Crystal record: IrCo8 (I4/mmm)

IrCo8 was built from IrNi8 (I4/mmm) by replacing Ni by Ru, then replacing Ru by Fe, then replacing Fe by Co.

How was it computed?
The geometry is from PBEsol (420 eV cutoff) under symmetry constraints. Values from the machine-learned potential SevenNet-0 and r2SCAN follow a separate relaxation.

Computing times, on virtual CPUs of a shared AMD EPYC server
Method | k-points | One run
PBEsol | 10×10×10 | 2.1 min on 1 CPU
r2SCAN | 10×10×10 | 93 s on 2 CPUs
HSE06 | 10×10×10 | 2.8 min on 16 CPUs
SevenNet-0 | n/a | under 1 s on 1 CPU
PBEsol+DMFT (w2dynamics) | 10×10×10 | not given
One run is the wall time to compute the 9-atom cell from scratch, at fixed geometry with those k-points, plus any analysis of its bands, orbitals and charges, which differs between methods. DMFT's k-points and times are for primitive cells, which can have fewer atoms, and one run covers its bands and all the iterations of its loop.

The density of states is a broadened average over interpolated bands, and can be 20% or more from the value at the Fermi level itself. Bulk IrCo8 was computed with parallel spins. At its relaxed geometry under PBEsol, one antiparallel start ends about 105 meV per magnetic atom higher, and no other order was tried.

Where are the atoms?
data_IrCo8
_symmetry_space_group_name_H-M 'I4/mmm'
_symmetry_Int_Tables_number 139
_cell_length_a 7.468
_cell_length_b 7.468
_cell_length_c 3.514
_cell_angle_alpha 90
_cell_angle_beta 90
_cell_angle_gamma 90
loop_
_atom_site_label
_atom_site_fract_x
_atom_site_fract_y
_atom_site_fract_z
Co1 0.329 0.329 0
Co2 0 0.338 0
Ir1 0 0 0

What does the calculation predict?
Property | PBEsol | SevenNet-0 | r2SCAN
Formation energy (eV/atom) | 0.043 | 0.012 | −0.013
Spin moment per atom (μB) | 1.47 | n/a | 1.79
Volume per atom (Å³) | 10.89 | 11.25 | 11.38
Bulk modulus (GPa) | n/a | 202 | n/a
Density of states at E_F (states/eV per atom) | 1.28 | n/a | 0.72
Highest phonon at Γ (cm⁻¹) | 285 | 249 | n/a

It has no band gap in PBEsol, and the states at the Fermi level are mainly Co d. Dynamical mean-field theory (PBEsol+DMFT in w2dynamics; U = 7.3 eV and J = 0.88 eV on Co d) describes the paramagnet at 600 K. Such results depend on U and J. The paramagnet is a Fermi liquid. It has a mass enhancement of 1.9 and no large unscreened d moment.

What is known of its stability?
At 0 K, PBEsol finds no imaginary vibration at the zone centre. In PBEsol it is unstable against its elements.